Relaxed structures: TiMn2

In TiMn2, every Mn atom was replaced by Fe, Zn or Zr. Each began in the structure of TiMn2, and the atoms and the lattice relaxed within its symmetry.

TiFe2 (P63/mmc), spin-polarized, relaxed in PBE (GPAW):
{"group": "P6_3/mmc", "cell": {"a": 4.783, "c": 7.777}, "sites": [["Fe", "2a", 0, 0, 0], ["Fe", "6h", 0.1692, 0.3385, 0.75], ["Ti", "4f", "1/3", "2/3", 0.0623]]}

TiZn2 (P63/mmc), spin-polarized, relaxed in LDA (SIESTA):
{"group": "P6_3/mmc", "cell": {"a": 4.936, "c": 7.913}, "sites": [["Ti", "4f", "1/3", "2/3", 0.0669], ["Zn", "2a", 0, 0, 0], ["Zn", "6h", 0.1712, 0.3424, 0.75]]}

TiZr2 (P63/mmc), spin-polarized, unstable to distortion according to a learned potential, relaxed in PBE (GPAW):
{"group": "P6_3/mmc", "cell": {"a": 5.706, "c": 9.262}, "sites": [["Ti", "4f", "1/3", "2/3", 0.0619], ["Zr", "2a", 0, 0, 0], ["Zr", "6h", 0.1741, 0.3481, 0.75]]}

TiZr2 (P63/mmc), spin-polarized, unstable to distortion according to a learned potential, relaxed in r2SCAN (VASP) (doubtful):
{"group": "P6_3/mmc", "cell": {"a": 5.786, "c": 9.19}, "sites": [["Ti", "4f", "1/3", "2/3", 0.0659], ["Zr", "2a", 0, 0, 0], ["Zr", "6h", 0.1736, 0.3472, 0.75]]}

TiZr2 (P63/mmc), spin-polarized, unstable to distortion according to a learned potential, relaxed in LDA (SIESTA) (doubtful):
{"group": "P6_3/mmc", "cell": {"a": 5.573, "c": 8.938}, "sites": [["Ti", "4f", "1/3", "2/3", 0.0625], ["Zr", "2a", 0, 0, 0], ["Zr", "6h", 0.1764, 0.3527, 0.75]]}

TiZn2 (P63/mmc), held on the lattice of TiMn2, spin-polarized, relaxed in LDA (SIESTA):
{"group": "P6_3/mmc", "cell": {"a": 4.638, "c": 7.663}, "sites": [["Ti", "4f", "1/3", "2/3", 0.0648], ["Zn", "2a", 0, 0, 0], ["Zn", "6h", 0.1709, 0.3419, 0.75]]}
